Orthorhombic In5P3Sb2 from first principles

The starting structure is that of InP (F-43m), with 2/5 of the P replaced by Sb in one ordered arrangement.

We optimised the atoms and lattice with plane-wave r2SCAN in our DFT code, keeping the symmetry. For comparison we relaxed it with PBEsol (our DFT code) and the machine-learned potential PET-OMAD-S.

Computing times, on virtual CPUs of a shared Intel Xeon (Granite Rapids) server
Method | k-points | One run
r2SCAN (our DFT code) | 6×6×6 | 79 s on 6 CPUs
r2SCAN (VASP) | 6×6×6 | not given
PBEsol (our DFT code) | 6×6×6 | 2.3 min on 2 CPUs
r2SCAN+D3(BJ) (our DFT code) | 6×6×6 | 3.9 min on 1 CPU
PET-OMAD-S | n/a | under 1 s on 1 CPU
One run is the wall time to compute the 10-atom cell from scratch, at fixed geometry with those k-points, plus any analysis of its bands, orbitals and charges, which differs between methods.

The formation energy's elemental references include orthorhombic P. The hardness isn't simulated, but is estimated as 0.151 times the shear modulus, by Teter's empirical rule. In tests on known covalent crystals, that was typically within 20% of the measured hardness, and at times 50% off. It leaves out the hardening of real samples by alloying, dopants and other defects.

The crystal is orthorhombic (Imm2). Its primitive cell in JSON:
{"lattice_angstrom": [[-4.3557, 0.0, 0.0], [0.0, 0.0, 6.129], [2.1779, 10.9395, -3.0645]], "species": ["P", "P", "P", "In", "In", "In", "In", "In", "Sb", "Sb"], "fractional": [[0.0911, 0.3416, 0.1822], [0.5, 0.7474, 0.0], [0.9089, 0.1594, 0.8178], [0.0, 0.9821, 0.0], [0.4085, 0.3914, 0.8169], [0.8102, 0.8388, 0.6203], [0.1898, 0.2185, 0.3797], [0.5915, 0.5745, 0.1831], [0.6968, 0.9449, 0.3935], [0.3032, 0.5513, 0.6065]]}

Method | Formation energy (eV/atom) | Volume per atom (Å³) | Bulk modulus (GPa) | Vickers hardness estimate (GPa)
r2SCAN | −0.288 | 29.20 | n/a | n/a
PBEsol | −0.124 | 28.73 | 55 | 4.0
PET-OMAD-S | −0.123 | 28.69 | 53 | 3.6

It has no band gap in r2SCAN.

At 0 K, PBEsol finds no imaginary vibration at the zone centre.